Relaxed structures: In3GaP4

Films of In3GaP4 with (100) faces were cut to different thicknesses. Each has the bulk's composition, and bare surfaces. The in-plane lattice was held at the bulk's, and all atoms relaxed.

In3GaP4 (I-42m), relaxed in HSE06:
{"group": "I-42m", "cell": {"a": 5.793, "c": 11.568}, "sites": [["Ga", "2b", 0, 0, 0.5], ["In", "2a", 0, 0, 0], ["In", "4d", 0, 0.5, 0.25], ["P", "8i", 0.2371, 0.2371, 0.3802]]}

In3GaP4 (I-42m), relaxed in r2SCAN+D3(BJ)-ATM:
{"group": "I-42m", "cell": {"a": 5.773, "c": 11.526}, "sites": [["Ga", "2b", 0, 0, 0.5], ["In", "2a", 0, 0, 0], ["In", "4d", 0, 0.5, 0.25], ["P", "8i", 0.2363, 0.2363, 0.3805]]}

The (100) surface of In3GaP4 (I-42m), 5.8 Å film, relaxed in HSE06:
16
Lattice="11.5681 0 0 0 5.7925 0 0 0 18.6142" pbc="T T F"
P 0.693 0.881 6.523
P 10.876 4.912 6.523
In 5.784 2.896 7.166
Ga 0 2.896 7.891
In 2.277 0.191 8.281
In 9.291 5.601 8.281
P 4.438 1.141 9.053
P 7.13 4.652 9.053
P 10.222 1.756 9.561
P 1.346 4.037 9.561
In 8.061 2.705 10.333
In 3.507 3.088 10.333
Ga 5.784 0 10.723
In 0 0 11.448
P 6.477 2.015 12.092
P 5.092 3.777 12.092

The (100) surface of In3GaP4 (I-42m), 5.8 Å film, relaxed in PBEsol:
16
Lattice="11.5193 0 0 0 5.7683 0 0 0 18.6142" pbc="T T F"
P 0.693 0.87 6.509
P 10.826 4.898 6.509
In 5.76 2.884 7.249
Ga 0 2.884 7.859
In 2.265 0.207 8.3
In 9.254 5.562 8.3
P 4.442 1.125 9.068
P 7.078 4.643 9.068
P 10.201 1.759 9.547
P 1.318 4.009 9.547
In 8.025 2.677 10.315
In 3.495 3.091 10.315
Ga 5.76 0 10.755
In 0 0 11.365
P 6.453 2.014 12.105
P 5.067 3.755 12.105

The (100) surface of In3GaP4 (I-42m), 5.8 Å film, relaxed in r2SCAN:
16
Lattice="11.5677 0 0 0 5.7937 0 0 0 18.6142" pbc="T T F"
P 0.69 0.883 6.505
P 10.878 4.911 6.505
In 5.784 2.897 7.222
Ga 0 2.897 7.881
In 2.287 0.198 8.263
In 9.281 5.595 8.263
P 4.438 1.144 9.074
P 7.13 4.65 9.074
P 10.222 1.753 9.54
P 1.346 4.04 9.54
In 8.071 2.698 10.351
In 3.497 3.095 10.351
Ga 5.784 0 10.733
In 0 0 11.393
P 6.474 2.014 12.11
P 5.094 3.78 12.11

The (100) surface of In3GaP4 (I-42m), 5.8 Å film, relaxed in r2SCAN+D3(BJ)-ATM:
16
Lattice="11.5259 0 0 0 5.7728 0 0 0 18.6142" pbc="T T F"
P 0.691 0.881 6.5
P 10.835 4.891 6.5
In 5.763 2.886 7.219
Ga 0 2.886 7.875
In 2.282 0.2 8.262
In 9.244 5.572 8.262
P 4.428 1.142 9.077
P 7.098 4.631 9.077
P 10.191 1.745 9.537
P 1.335 4.028 9.537
In 8.045 2.686 10.352
In 3.481 3.087 10.352
Ga 5.763 0 10.739
In 0 0 11.395
P 6.454 2.005 12.114
P 5.072 3.768 12.114

The (100) surface of In3GaP4 (I-42m), 8.7 Å film, relaxed in HSE06:
24
Lattice="11.5681 0 0 0 5.7925 0 0 0 21.4985" pbc="T T F"
P 0.693 0.893 6.504
P 10.875 4.9 6.504
In 5.784 2.896 7.218
Ga 0 2.896 7.86
In 2.45 0.316 8.194
In 9.118 5.476 8.194
P 4.516 1.377 9.212
P 7.052 4.416 9.212
P 10.102 1.668 9.35
P 1.466 4.125 9.35
In 0 0 10.749
Ga 5.784 0 10.749
In 3.188 2.896 10.749
In 8.38 2.896 10.749
P 1.466 1.668 12.148
P 10.102 4.125 12.148
P 7.052 1.377 12.286
P 4.516 4.416 12.286
In 9.118 0.316 13.305
In 2.45 5.476 13.305
Ga 0 2.896 13.638
In 5.784 2.896 14.281
P 10.875 0.893 14.995
P 0.693 4.9 14.995

The (100) surface of In3GaP4 (I-42m), 8.7 Å film, relaxed in PBEsol:
24
Lattice="11.5193 0 0 0 5.7683 0 0 0 21.4985" pbc="T T F"
P 0.68 0.89 6.52
P 10.839 4.878 6.52
In 5.76 2.884 7.233
Ga 0 2.884 7.887
In 2.433 0.33 8.226
In 9.086 5.438 8.226
P 4.523 1.374 9.207
P 6.996 4.394 9.207
P 10.057 1.672 9.367
P 1.462 4.096 9.367
In 0 0 10.749
Ga 5.76 0 10.749
In 3.204 2.884 10.749
In 8.315 2.884 10.749
P 1.462 1.672 12.131
P 10.057 4.096 12.131
P 6.996 1.374 12.291
P 4.523 4.394 12.291
In 9.086 0.33 13.272
In 2.433 5.438 13.272
Ga 0 2.884 13.611
In 5.76 2.884 14.265
P 10.839 0.89 14.978
P 0.68 4.878 14.978

The (100) surface of In3GaP4 (I-42m), 8.7 Å film, relaxed in r2SCAN:
24
Lattice="11.5677 0 0 0 5.7937 0 0 0 21.4985" pbc="T T F"
P 0.688 0.895 6.491
P 10.879 4.898 6.491
In 5.784 2.897 7.237
Ga 0 2.897 7.863
In 2.455 0.319 8.183
In 9.113 5.475 8.183
P 4.525 1.374 9.215
P 7.043 4.42 9.215
P 10.099 1.672 9.344
P 1.468 4.122 9.344
In 0 0 10.749
Ga 5.784 0 10.749
In 3.193 2.897 10.749
In 8.375 2.897 10.749
P 1.468 1.672 12.155
P 10.099 4.122 12.155
P 7.043 1.374 12.284
P 4.525 4.42 12.284
In 9.113 0.319 13.315
In 2.455 5.475 13.315
Ga 0 2.897 13.635
In 5.784 2.897 14.262
P 10.879 0.895 15.008
P 0.688 4.898 15.008

The (100) surface of In3GaP4 (I-42m), 8.7 Å film, relaxed in r2SCAN+D3(BJ)-ATM:
24
Lattice="11.5259 0 0 0 5.7728 0 0 0 21.4985" pbc="T T F"
P 0.688 0.895 6.498
P 10.838 4.878 6.498
In 5.763 2.886 7.236
Ga 0 2.886 7.871
In 2.449 0.318 8.189
In 9.076 5.454 8.189
P 4.515 1.37 9.216
P 7.011 4.403 9.216
P 10.061 1.667 9.349
P 1.465 4.106 9.349
In 0 0 10.749
Ga 5.763 0 10.749
In 3.187 2.886 10.749
In 8.339 2.886 10.749
P 1.465 1.667 12.149
P 10.061 4.106 12.149
P 7.011 1.37 12.283
P 4.515 4.403 12.283
In 9.076 0.318 13.309
In 2.449 5.454 13.309
Ga 0 2.886 13.628
In 5.763 2.886 14.263
P 10.838 0.895 15
P 0.688 4.878 15

The (100) surface of In3GaP4 (I-42m), 11.5 Å film, relaxed in HSE06:
32
Lattice="11.5681 0 0 0 5.7925 0 0 0 24.3828" pbc="T T F"
P 0.712 0.88 6.45
P 10.856 4.913 6.45
In 5.784 2.896 7.294
Ga 0 2.896 7.782
In 2.44 0.265 8.149
In 9.128 5.527 8.149
P 4.429 1.364 9.235
P 7.139 4.429 9.235
P 10.147 1.695 9.307
P 1.421 4.097 9.307
In 0 0 10.725
Ga 5.784 0 10.675
In 2.999 2.807 10.788
In 8.569 2.985 10.788
P 7.141 1.389 12.11
P 4.427 4.403 12.11
P 1.357 1.507 12.273
P 10.211 4.285 12.273
In 8.783 0.089 13.595
In 2.785 5.703 13.595
Ga 0 2.896 13.708
In 5.784 2.896 13.658
P 4.363 1.201 15.076
P 10.213 1.532 15.147
P 1.355 4.26 15.147
P 7.205 4.591 15.076
In 8.224 2.631 16.234
In 3.344 3.162 16.234
Ga 5.784 0 16.601
In 0 0 17.089
P 6.496 2.017 17.932
P 5.072 3.776 17.932

The (100) surface of In3GaP4 (I-42m), 11.5 Å film, relaxed in PBEsol:
32
Lattice="11.5193 0 0 0 5.7683 0 0 0 24.3828" pbc="T T F"
P 0.704 0.874 6.468
P 10.815 4.894 6.468
In 5.76 2.884 7.342
Ga 0 2.884 7.798
In 2.433 0.277 8.179
In 9.086 5.492 8.179
P 4.432 1.361 9.254
P 10.098 1.702 9.312
P 1.421 4.066 9.312
P 7.087 4.407 9.254
In 0 0 10.701
Ga 5.76 0 10.7
In 2.998 2.792 10.799
In 8.521 2.976 10.799
P 7.104 1.383 12.122
P 4.416 4.386 12.122
P 1.344 1.501 12.261
P 10.175 4.267 12.261
In 8.758 0.092 13.584
In 2.761 5.676 13.584
Ga 0 2.884 13.683
In 5.76 2.884 13.681
P 4.338 1.182 15.071
P 10.192 1.523 15.129
P 1.328 4.245 15.129
P 7.181 4.586 15.071
In 8.193 2.607 16.204
In 3.326 3.161 16.204
Ga 5.76 0 16.585
In 0 0 17.041
P 6.464 2.01 17.915
P 5.056 3.759 17.915

The (100) surface of In3GaP4 (I-42m), 11.5 Å film, relaxed in r2SCAN:
32
Lattice="11.5677 0 0 0 5.7937 0 0 0 24.3828" pbc="T T F"
P 0.708 0.882 6.441
P 10.86 4.911 6.441
In 5.784 2.897 7.321
Ga 0 2.897 7.786
In 2.45 0.267 8.137
In 9.118 5.527 8.137
P 4.439 1.36 9.243
P 7.129 4.434 9.243
P 10.139 1.701 9.297
P 1.429 4.093 9.297
In 0 0 10.712
Ga 5.784 0 10.682
In 3.003 2.806 10.789
In 8.565 2.987 10.789
P 7.135 1.387 12.111
P 4.432 4.407 12.111
P 1.351 1.51 12.272
P 10.216 4.284 12.272
In 8.787 0.091 13.594
In 2.781 5.703 13.594
Ga 0 2.897 13.701
In 5.784 2.897 13.671
P 4.355 1.196 15.086
P 10.223 1.537 15.14
P 1.345 4.256 15.14
P 7.213 4.598 15.086
In 8.234 2.63 16.246
In 3.334 3.164 16.246
Ga 5.784 0 16.597
In 0 0 17.062
P 6.492 2.015 17.942
P 5.076 3.779 17.942

The (100) surface of In3GaP4 (I-42m), 11.5 Å film, relaxed in r2SCAN+D3(BJ)-ATM:
32
Lattice="11.5259 0 0 0 5.7728 0 0 0 24.3828" pbc="T T F"
P 0.708 0.881 6.452
P 10.818 4.892 6.452
In 5.763 2.886 7.326
Ga 0 2.886 7.795
In 2.447 0.267 8.147
In 9.079 5.506 8.147
P 4.43 1.357 9.251
P 10.1 1.696 9.304
P 1.426 4.076 9.304
P 7.096 4.415 9.251
In 0 0 10.71
Ga 5.763 0 10.69
In 2.996 2.795 10.795
In 8.53 2.978 10.795
P 7.108 1.382 12.115
P 4.418 4.391 12.115
P 1.345 1.505 12.268
P 10.181 4.268 12.268
In 8.759 0.091 13.588
In 2.767 5.682 13.588
Ga 0 2.886 13.693
In 5.763 2.886 13.673
P 4.337 1.19 15.078
P 10.192 1.529 15.132
P 1.333 4.244 15.132
P 7.189 4.583 15.078
In 8.21 2.62 16.236
In 3.316 3.153 16.236
Ga 5.763 0 16.588
In 0 0 17.057
P 6.471 2.005 17.931
P 5.055 3.768 17.931

The (100) surface of In3GaP4 (I-42m), 14.4 Å film, relaxed in HSE06:
40
Lattice="11.5681 0 0 0 5.7925 0 0 0 27.2671" pbc="T T F"
P 0.708 0.883 6.445
P 10.86 4.91 6.445
In 5.784 2.896 7.248
Ga 0 2.896 7.788
In 2.427 0.28 8.155
In 9.141 5.512 8.155
P 4.431 1.385 9.21
P 7.137 4.408 9.21
P 10.165 1.676 9.321
P 1.403 4.116 9.321
Ga 5.784 0 10.631
In 0 0 10.781
In 3.012 2.843 10.769
In 8.556 2.95 10.769
P 7.115 1.361 12.093
P 4.453 4.432 12.093
P 1.422 1.52 12.275
P 10.146 4.272 12.275
In 2.93 0 13.634
In 8.638 0 13.634
Ga 0 2.896 13.634
In 5.784 2.896 13.634
P 10.146 1.52 14.992
P 1.422 4.272 14.992
P 4.453 1.361 15.174
P 7.115 4.432 15.174
In 0 0 16.486
In 8.556 2.843 16.498
In 3.012 2.95 16.498
Ga 5.784 0 16.636
P 1.403 1.676 17.946
P 10.165 4.116 17.946
P 7.137 1.385 18.058
P 4.431 4.408 18.058
In 9.141 0.28 19.112
In 2.427 5.512 19.112
Ga 0 2.896 19.479
In 5.784 2.896 20.019
P 10.86 0.883 20.822
P 0.708 4.91 20.822

The (100) surface of In3GaP4 (I-42m), 14.4 Å film, relaxed in PBEsol:
40
Lattice="11.5193 0 0 0 5.7683 0 0 0 27.2671" pbc="T T F"
P 0.7 0.878 6.467
P 10.819 4.891 6.467
In 5.76 2.884 7.291
Ga 0 2.884 7.811
In 2.417 0.293 8.192
In 9.103 5.476 8.192
P 4.431 1.387 9.228
P 7.088 4.381 9.228
P 10.123 1.679 9.336
P 1.397 4.089 9.336
Ga 5.76 0 10.648
In 0 0 10.78
In 3.007 2.828 10.784
In 8.513 2.941 10.784
P 7.082 1.349 12.101
P 4.437 4.419 12.101
P 1.412 1.517 12.279
P 10.108 4.251 12.279
In 2.912 0 13.634
In 8.607 0 13.634
Ga 0 2.884 13.634
In 5.76 2.884 13.634
P 10.108 1.517 14.988
P 1.412 4.251 14.988
P 4.437 1.349 15.166
P 7.082 4.419 15.166
In 0 0 16.487
In 8.513 2.828 16.483
In 3.007 2.941 16.483
Ga 5.76 0 16.619
P 1.397 1.679 17.931
P 10.123 4.089 17.931
P 7.088 1.387 18.039
P 4.431 4.381 18.039
In 9.103 0.293 19.075
In 2.417 5.476 19.075
Ga 0 2.884 19.456
In 5.76 2.884 19.976
P 10.819 0.878 20.8
P 0.7 4.891 20.8

The (100) surface of In3GaP4 (I-42m), 14.4 Å film, relaxed in r2SCAN:
40
Lattice="11.5677 0 0 0 5.7937 0 0 0 27.2671" pbc="T T F"
P 0.705 0.885 6.433
P 10.863 4.909 6.433
In 5.784 2.897 7.271
Ga 0 2.897 7.79
In 2.435 0.282 8.142
In 9.133 5.511 8.142
P 4.44 1.382 9.214
P 7.128 4.412 9.214
P 10.16 1.68 9.311
P 1.408 4.113 9.311
Ga 5.784 0 10.634
In 0 0 10.773
In 3.015 2.842 10.768
In 8.553 2.952 10.768
P 7.113 1.357 12.091
P 4.455 4.437 12.091
P 1.417 1.525 12.277
P 10.151 4.269 12.277
In 2.927 0 13.634
In 8.64 0 13.634
Ga 0 2.897 13.634
In 5.784 2.897 13.634
P 10.151 1.525 14.99
P 1.417 4.269 14.99
P 4.455 1.357 15.177
P 7.113 4.437 15.177
In 0 0 16.494
In 8.553 2.842 16.499
In 3.015 2.952 16.499
Ga 5.784 0 16.633
P 1.408 1.68 17.956
P 10.16 4.113 17.956
P 7.128 1.382 18.053
P 4.44 4.412 18.053
In 9.133 0.282 19.125
In 2.435 5.511 19.125
Ga 0 2.897 19.477
In 5.784 2.897 19.996
P 10.863 0.885 20.834
P 0.705 4.909 20.834

The (100) surface of In3GaP4 (I-42m), 14.4 Å film, relaxed in r2SCAN+D3(BJ)-ATM:
40
Lattice="11.5259 0 0 0 5.7728 0 0 0 27.2671" pbc="T T F"
P 0.705 0.884 6.449
P 10.821 4.889 6.449
In 5.763 2.886 7.28
Ga 0 2.886 7.804
In 2.431 0.282 8.157
In 9.095 5.491 8.157
P 4.43 1.38 9.227
P 7.096 4.393 9.227
P 10.122 1.676 9.324
P 1.404 4.097 9.324
Ga 5.763 0 10.644
In 0 0 10.779
In 3.005 2.83 10.779
In 8.521 2.942 10.779
P 7.087 1.35 12.096
P 4.439 4.422 12.096
P 1.411 1.519 12.281
P 10.115 4.254 12.281
In 2.915 0 13.634
In 8.611 0 13.634
Ga 0 2.886 13.634
In 5.763 2.886 13.634
P 10.115 1.519 14.986
P 1.411 4.254 14.986
P 4.439 1.35 15.171
P 7.087 4.422 15.171
In 0 0 16.488
In 8.521 2.83 16.488
In 3.005 2.942 16.488
Ga 5.763 0 16.623
P 1.404 1.676 17.943
P 10.122 4.097 17.943
P 7.096 1.38 18.04
P 4.43 4.393 18.04
In 9.095 0.282 19.11
In 2.431 5.491 19.11
Ga 0 2.886 19.463
In 5.763 2.886 19.987
P 10.821 0.884 20.818
P 0.705 4.889 20.818
